Relaxed structures: Mg6TeS5

In Mg6TeS5, every Mg atom was replaced by Zn or Cd. Each began in the structure of Mg6TeS5, and the atoms and the lattice relaxed within its symmetry.

Mg6TeS5 (Cm), relaxed in r2SCAN+D3(BJ) (our DFT code):
{"group": "Cm", "cell": {"a": 7.311, "b": 12.587, "c": 7.022, "beta": 111.44}, "sites": [["Mg", "2a", 0.2058, 0, 0.6594], ["Mg", "2a", 0.4445, 0, 0.3352], ["Mg", "4b", 0.2306, 0.3228, 0.6567], ["Mg", "4b", 0.4356, 0.3348, 0.3212], ["S", "2a", 0.0934, 0, 0.2754], ["S", "4b", 0.0743, 0.166, 0.7168], ["S", "4b", 0.085, 0.3326, 0.2723], ["Te", "2a", 0.1053, 0.5, 0.7958]]}

Mg6TeS5 (Cm), relaxed in PBEsol+D3 (SIESTA):
{"group": "Cm", "cell": {"a": 7.341, "b": 12.605, "c": 6.685, "beta": 112.22}, "sites": [["Mg", "2a", 0.2216, 0, 0.6735], ["Mg", "2a", 0.4583, 0, 0.3323], ["Mg", "4b", 0.2345, 0.3361, 0.6887], ["Mg", "4b", 0.4352, 0.3214, 0.3372], ["S", "2a", 0.0734, 0.5, 0.7379], ["S", "4b", 0.0864, 0.169, 0.7431], ["S", "4b", 0.089, 0.3346, 0.2651], ["Te", "2a", 0.0563, 0, 0.1883]]}

Cd6TeS5 (Cm), relaxed in rVV10 (our DFT code):
{"group": "Cm", "cell": {"a": 7.627, "b": 13.194, "c": 6.966, "beta": 111.59}, "sites": [["Cd", "2a", 0.226, 0, 0.6871], ["Cd", "2a", 0.4499, 0, 0.3227], ["Cd", "4b", 0.2338, 0.3349, 0.6959], ["Cd", "4b", 0.4371, 0.3267, 0.3254], ["S", "2a", 0.0784, 0.5, 0.752], ["S", "4b", 0.0866, 0.334, 0.257], ["S", "4b", 0.0878, 0.1678, 0.7545], ["Te", "2a", 0.055, 0, 0.1726]]}

Cd6TeS5 (Cm), relaxed in HSE06+D3(BJ) (our DFT code):
{"group": "Cm", "cell": {"a": 7.468, "b": 12.923, "c": 6.732, "beta": 111.82}, "sites": [["Cd", "2a", 0.2232, 0, 0.6792], ["Cd", "2a", 0.4531, 0, 0.3205], ["Cd", "4b", 0.2352, 0.3352, 0.6999], ["Cd", "4b", 0.4353, 0.3247, 0.3259], ["S", "2a", 0.0785, 0.5, 0.7526], ["S", "4b", 0.0848, 0.3339, 0.251], ["S", "4b", 0.0883, 0.168, 0.7563], ["Te", "2a", 0.0577, 0, 0.1815]]}

Cd6TeS5 (Cm), relaxed in PBEsol+D3 (SIESTA):
{"group": "Cm", "cell": {"a": 7.419, "b": 12.904, "c": 6.515, "beta": 111.97}, "sites": [["Cd", "2a", 0.2063, 0, 0.6772], ["Cd", "2a", 0.4444, 0, 0.3197], ["Cd", "4b", 0.2318, 0.3224, 0.6731], ["Cd", "4b", 0.434, 0.3348, 0.3012], ["S", "2a", 0.0825, 0, 0.2304], ["S", "4b", 0.0749, 0.3315, 0.2275], ["S", "4b", 0.089, 0.1661, 0.7746], ["Te", "2a", 0.1075, 0.5, 0.82]]}
